Relaxed structures: Bi8O8Te3S

Shear strain was applied to Bi8O8Te3S between [110] and [001]. The strain is the decrease of the right angle between them, in hundredths of a radian. Indices refer to the conventional cell of the ordered crystal (P4/mmm). On the tetragonal axes of the simpler crystal in which Te and S aren't told apart, [001] is of the type <001> and [110] is of the type <100>. Only the atoms relaxed in the strained cells.

Bi8O8Te3S (P4/mmm), +1.5% shear strain between [110] and [001], relaxed in r2SCAN (VASP):
{"group": "C2/m", "cell": {"a": 7.918, "b": 7.917, "c": 12.62, "beta": 90.86}, "sites": [["Bi", "4i", 0.0016, 0, 0.1562], ["Bi", "4i", 0.0035, 0.5, 0.1567], ["Bi", "8j", 0.2395, 0.2517, 0.6468], ["O", "4i", 0.2443, 0.5, 0.7455], ["O", "4i", 0.2453, 0, 0.7448], ["O", "8j", 0.004, 0.2505, 0.2549], ["S", "2d", 0, 0.5, 0.5], ["Te", "2c", 0, 0, 0.5], ["Te", "4e", 0.25, 0.25, 0]]}

Bi8O8Te3S (P4/mmm), +1.5% shear strain between [110] and [001], relaxed in PBEsol (VASP):
{"group": "C2/m", "cell": {"a": 7.871, "b": 7.87, "c": 12.467, "beta": 90.86}, "sites": [["Bi", "4i", 0.0004, 0.5, 0.1556], ["Bi", "4i", 0.0009, 0, 0.8447], ["Bi", "8j", 0.2442, 0.2513, 0.6448], ["O", "4i", 0.2471, 0.5, 0.7452], ["O", "4i", 0.248, 0, 0.7446], ["O", "8j", 0.0015, 0.2505, 0.2552], ["S", "2d", 0, 0.5, 0.5], ["Te", "2c", 0, 0, 0.5], ["Te", "4e", 0.25, 0.25, 0]]}

Bi8O8Te3S (P4/mmm), +3% shear strain between [110] and [001], relaxed in r2SCAN (VASP):
{"group": "C2/m", "cell": {"a": 7.918, "b": 7.917, "c": 12.621, "beta": 91.72}, "sites": [["Bi", "4i", 0, 0.5, 0.8439], ["Bi", "4i", 0.0032, 0, 0.1565], ["Bi", "8j", 0.2337, 0.2471, 0.647], ["O", "4i", 0.2422, 0, 0.746], ["O", "4i", 0.2432, 0.5, 0.745], ["O", "8j", 0.005, 0.2494, 0.2548], ["S", "2c", 0, 0, 0.5], ["Te", "2d", 0, 0.5, 0.5], ["Te", "4e", 0.25, 0.25, 0]]}

Bi8O8Te3S (P4/mmm), +3% shear strain between [110] and [001], relaxed in PBEsol (VASP):
{"group": "C2/m", "cell": {"a": 7.871, "b": 7.87, "c": 12.468, "beta": 91.72}, "sites": [["Bi", "4i", 0.0012, 0, 0.1556], ["Bi", "4i", 0.0016, 0.5, 0.8447], ["Bi", "8j", 0.2382, 0.2475, 0.6448], ["O", "4i", 0.2445, 0, 0.7456], ["O", "4i", 0.2453, 0.5, 0.7443], ["O", "8j", 0.0033, 0.2495, 0.2553], ["S", "2c", 0, 0, 0.5], ["Te", "2d", 0, 0.5, 0.5], ["Te", "4e", 0.25, 0.25, 0]]}

Bi8O8Te3S (P4/mmm), +4.5% shear strain between [110] and [001], relaxed in r2SCAN (VASP):
{"group": "C2/m", "cell": {"a": 7.919, "b": 7.917, "c": 12.623, "beta": 92.58}, "sites": [["Bi", "4i", 0.0014, 0.5, 0.8439], ["Bi", "4i", 0.0031, 0, 0.1564], ["Bi", "8j", 0.228, 0.246, 0.647], ["O", "4i", 0.24, 0, 0.7464], ["O", "4i", 0.241, 0.5, 0.745], ["O", "8j", 0.0063, 0.2493, 0.2548], ["S", "2c", 0, 0, 0.5], ["Te", "2d", 0, 0.5, 0.5], ["Te", "4e", 0.25, 0.25, 0]]}

Bi8O8Te3S (P4/mmm), +4.5% shear strain between [110] and [001], relaxed in PBEsol (VASP):
{"group": "C2/m", "cell": {"a": 7.872, "b": 7.87, "c": 12.47, "beta": 92.58}, "sites": [["Bi", "4i", 0.0013, 0, 0.1554], ["Bi", "4i", 0.0027, 0.5, 0.8448], ["Bi", "8j", 0.2331, 0.2463, 0.645], ["O", "4i", 0.2424, 0, 0.7462], ["O", "4i", 0.2432, 0.5, 0.7443], ["O", "8j", 0.0044, 0.2494, 0.2552], ["S", "2c", 0, 0, 0.5], ["Te", "2d", 0, 0.5, 0.5], ["Te", "4e", 0.25, 0.25, 0]]}
